Crystal record: Ca4SbNbS8 (C2/m)

Ca4SbNbS8 was modelled from Ba4SbNbS8 (C2/m; itself made from Ba2HfS4 by substitution) by replacing Ba by Ca.

The DFT code relaxed the cell in PBE, with the DFT code's soft PAW datasets, plane waves to 420 eV, Gaussian smearing of 0.1 eV. A copy was also relaxed with the machine-learned potential PET-OMat-S.

Computing times, on virtual CPUs of a shared Intel Xeon (Granite Rapids) server
Method | k-points | One run
PBE | 6×6×3 | 70 s on 1 CPU
r2SCAN | 6×6×3 | 2.2 min on 1 CPU
PET-OMat-S | n/a | under 1 s on 1 CPU
One run is the wall time to compute the 14-atom cell from scratch, at fixed geometry with those k-points, plus any analysis of its bands, orbitals and charges, which differs between methods.

A machine-learned potential finds that this structure, once disturbed, distorts and gains at least 93 meV per atom. The density of states is a broadened average over interpolated bands, and can be 20% or more from the value at the Fermi level itself. The formation energy's elemental references include the S8 molecule. A review of the runs doubts the density of states, as the average over energy may be far from the value at the Fermi level itself, and can even change the other way.

data_Ca4SbNbS8
_symmetry_space_group_name_H-M 'C2/m'
_symmetry_Int_Tables_number 12
_cell_length_a 15.235
_cell_length_b 5.013
_cell_length_c 9.726
_cell_angle_alpha 90
_cell_angle_beta 110.32
_cell_angle_gamma 90
loop_
_atom_site_label
_atom_site_fract_x
_atom_site_fract_y
_atom_site_fract_z
S1 0.0634 0 0.2759
S2 0 0.5 0
S3 0.1798 0 0.6779
S4 0.1595 0 0.0114
S5 0 0.5 0.5
Nb1 0 0 0
Sb1 0 0 0.5
Ca1 0.3482 0 0.1829
Ca2 0.6388 0 0.2903

Formation energy (eV/atom): PBE gives −1.287, PET-OMat-S gives −1.262
Volume per atom (Å³): PBE gives 24.88, PET-OMat-S gives 24.76
Bulk modulus (GPa): PET-OMat-S gives 40
Density of states within 0.4 eV of E_F (states/eV per atom): PBE gives 0.21

It has no band gap in PBE, and the states at the Fermi level are mainly Nb d and S p.

At 0 K, PET-OMat-S finds it unstable, with imaginary vibration at the zone centre (down to 123i cm⁻¹).